Crystal record: Ir5Ni3Sn4 (Pmm2)

This crystal was derived from Co5Ni3Ge4 (Pmm2; itself made from Co2Ge by substitution) by replacing Co by Ir, then replacing Ge by Sn.

Method
Structure relaxed by PBEsol in a DFT program. Relaxed separately: the machine-learned potential MACE-MPA-0.

Computing times, on virtual CPUs of a shared Intel Xeon (Granite Rapids) server
Method | k-points | One run
PBEsol | 8×6×4 | 3 min on 2 CPUs
r2SCAN | 8×6×4 | 2.1 min on 4 CPUs
MACE-MPA-0 | n/a | under 1 s on 1 CPU
One run is the wall time to compute the 12-atom cell from scratch, at fixed geometry with those k-points, plus any analysis of its bands, orbitals and charges, which differs between methods.

A machine-learned potential finds that this structure, once disturbed, distorts and gains at least 38 meV per atom. The density of states is a broadened average over interpolated bands, and can be 20% or more from the value at the Fermi level itself. The properties listed below are for a state with no moment on Ni.

Structure
Orthorhombic, Pmm2 (No. 25), with a = 4.430 Å, b = 5.478 Å, c = 7.576 Å
Ir 1a (0, 0, 0.330), 1d (1/2, 1/2, 0.170), 2h (1/2, 0.246, 0.506), 1b (0, 1/2, 0.673)
Ni 2g (0, 0.244, 0.998), 1c (1/2, 0, 0.822)
Sn 1c (1/2, 0, 0.148), 1b (0, 1/2, 0.334), 1a (0, 0, 0.678), 1d (1/2, 1/2, 0.837)

Stability
At 0 K, MACE-MPA-0 finds it unstable, with imaginary vibration at the zone centre (down to 52i cm⁻¹). In PBEsol it is unstable against its elements.

Properties
Formation energy (eV/atom): PBEsol gives 0.021, MACE-MPA-0 gives 0.037
Volume per atom (Å³): PBEsol gives 15.32, MACE-MPA-0 gives 15.67
Density of states within 0.4 eV of E_F (states/eV per atom): PBEsol gives 0.65

It has no band gap in PBEsol, and the states at the Fermi level are mainly Ir d and Ni d.